Relaxed structures: GaAs

In GaAs, one Ga atom in 16 was replaced by Si, Ge or Sn. All runs used one cell of 32 atoms, in which the atoms and the lattice relaxed.

Si substituting for Ga in GaAs (F-43m), 1 in 16, relaxed in PBE (GPAW):
{"group": "I-43m", "cell": {"a": 11.557}, "sites": [["As", "8c", 0.122, 0.122, 0.122], ["As", "24g", 0.1241, 0.3739, 0.3739], ["Ga", "6b", 0, 0, 0.5], ["Ga", "24g", 0.0027, 0.2494, 0.7506], ["Si", "2a", 0, 0, 0]]}

Sn substituting for Ga in GaAs (F-43m), 1 in 16, relaxed in PBE (GPAW):
{"group": "I-43m", "cell": {"a": 11.632}, "sites": [["As", "8c", 0.1325, 0.1325, 0.8675], ["As", "24g", 0.1243, 0.1243, 0.3751], ["Ga", "6b", 0, 0, 0.5], ["Ga", "24g", 0.0015, 0.2526, 0.2526], ["Sn", "2a", 0, 0, 0]]}
